Relaxed structures: V3Cr2

In V3Cr2, every V atom was replaced by Ti, Nb or Ta. Each began in the structure of V3Cr2, and the atoms and the lattice relaxed within its symmetry.

V3Cr2 (I4/mmm), relaxed in PBEsol (VASP):
{"group": "I4/mmm", "cell": {"a": 2.891, "c": 14.492}, "sites": [["Cr", "4e", 0, 0, 0.4], ["V", "2a", 0, 0, 0], ["V", "4e", 0, 0, 0.1961]]}

Ti3Cr2 (I4/mmm), relaxed in PBEsol (VASP):
{"group": "I4/mmm", "cell": {"a": 3.028, "c": 15.418}, "sites": [["Cr", "4e", 0, 0, 0.3993], ["Ti", "2a", 0, 0, 0], ["Ti", "4e", 0, 0, 0.1864]]}

Nb3Cr2 (I4/mmm), relaxed in PBEsol (VASP):
{"group": "I4/mmm", "cell": {"a": 3.088, "c": 15.672}, "sites": [["Cr", "4e", 0, 0, 0.4012], ["Nb", "2a", 0, 0, 0], ["Nb", "4e", 0, 0, 0.1926]]}

Ta3Cr2 (I4/mmm), relaxed in PBEsol (VASP):
{"group": "I4/mmm", "cell": {"a": 3.092, "c": 15.713}, "sites": [["Cr", "4e", 0, 0, 0.4016], ["Ta", "2a", 0, 0, 0], ["Ta", "4e", 0, 0, 0.1918]]}

Ta3Cr2 (I4/mmm), held on the lattice of V3Cr2, relaxed in r2SCAN (VASP):
{"group": "I4/mmm", "cell": {"a": 2.911, "c": 14.596}, "sites": [["Cr", "4e", 0, 0, 0.4014], ["Ta", "2a", 0, 0, 0], ["Ta", "4e", 0, 0, 0.1927]]}

Ta3Cr2 (I4/mmm), held on the lattice of V3Cr2, relaxed in PBEsol (VASP):
{"group": "I4/mmm", "cell": {"a": 2.891, "c": 14.492}, "sites": [["Cr", "4e", 0, 0, 0.4015], ["Ta", "2a", 0, 0, 0], ["Ta", "4e", 0, 0, 0.1929]]}
